Relaxed structures: ZnO

The outermost plane of Zn on both faces of a (10-10) film of ZnO was replaced by Mg, Ni or Cd. The film has 20 atoms in its cell. They relaxed, at the in-plane lattice that an earlier step gave it.

A (10-10) film of ZnO, about 14 Å thick, relaxed in PBE:
20
Lattice="3.2795 0 0 0 5.2937 0 0 0 25.3348" pbc="T T F"
O 1.64 3.278 6.527
Zn 1.64 5.109 6.868
Zn 0 2.656 7.34
O 0 0.658 7.474
O 0 3.306 9.334
Zn 0 0 9.428
O 1.64 0.67 10.318
Zn 1.64 2.683 10.265
Zn 1.64 0.023 12.222
O 1.64 3.313 12.179
Zn 0 2.67 13.113
O 0 0.666 13.155
O 0 3.316 15.016
Zn 0 0.036 15.069
Zn 1.64 2.647 15.907
O 1.64 0.659 16.001
O 1.64 3.305 17.861
Zn 1.64 0.009 17.995
Zn 0 2.462 18.467
O 0 0.631 18.808

A (10-10) film of ZnO, about 14 Å thick, with Mg for the outermost Zn, relaxed in PBE:
20
Lattice="3.2795 0 0 0 5.2937 0 0 0 25.2802" pbc="T T F"
O 1.64 3.271 6.511
Mg 1.64 5.141 6.802
Zn 0 2.638 7.32
O 0 0.624 7.435
O 0 3.309 9.311
Zn 0 0.009 9.393
Zn 1.64 2.688 10.242
O 1.64 0.673 10.288
Zn 1.64 0.026 12.192
O 1.64 3.316 12.156
O 0 0.669 13.125
Zn 0 2.673 13.088
Zn 0 0.042 15.039
O 0 3.32 14.993
Zn 1.64 2.656 15.887
O 1.64 0.662 15.97
O 1.64 3.271 17.845
Zn 1.64 5.285 17.96
Mg 0 2.494 18.478
O 0 0.624 18.769

A (10-10) film of ZnO, about 14 Å thick, with Ni for the outermost Zn, spin-polarized, relaxed in PBE:
20
Lattice="3.2795 0 0 0 5.2937 0 0 0 25.2802" pbc="T T F"
O 1.64 3.373 6.578
Ni 1.64 5.186 6.74
O 0 0.666 7.428
Zn 0 2.68 7.379
O 0 3.273 9.332
Zn 0 5.267 9.356
O 1.64 0.632 10.274
Zn 1.64 2.643 10.264
O 1.64 3.278 12.167
Zn 1.64 5.284 12.174
O 0 0.631 13.113
Zn 0 2.637 13.106
O 0 3.279 15.007
Zn 0 5.29 15.016
O 1.64 0.626 15.948
Zn 1.64 2.621 15.924
Zn 1.64 0.034 17.901
O 1.64 3.313 17.852
Ni 0 2.539 18.54
O 0 0.726 18.702

A (10-10) film of ZnO, about 14 Å thick, with Cd for the outermost Zn, relaxed in PBE:
20
Lattice="3.2795 0 0 0 5.2937 0 0 0 25.2802" pbc="T T F"
O 1.64 3.071 6.336
Cd 1.64 5.171 6.416
Zn 0 2.678 7.34
O 0 0.713 7.524
O 0 3.324 9.283
Zn 0 0.023 9.393
Zn 1.64 2.686 10.229
O 1.64 0.679 10.31
O 1.64 3.32 12.136
Zn 1.64 0.032 12.203
O 0 0.673 13.144
Zn 0 2.679 13.077
O 0 3.326 14.97
Zn 0 0.039 15.052
Zn 1.64 2.669 15.888
O 1.64 0.677 15.998
O 1.64 3.359 17.756
Zn 1.64 0.031 17.94
O 0 0.424 18.944
Cd 0 2.524 18.864
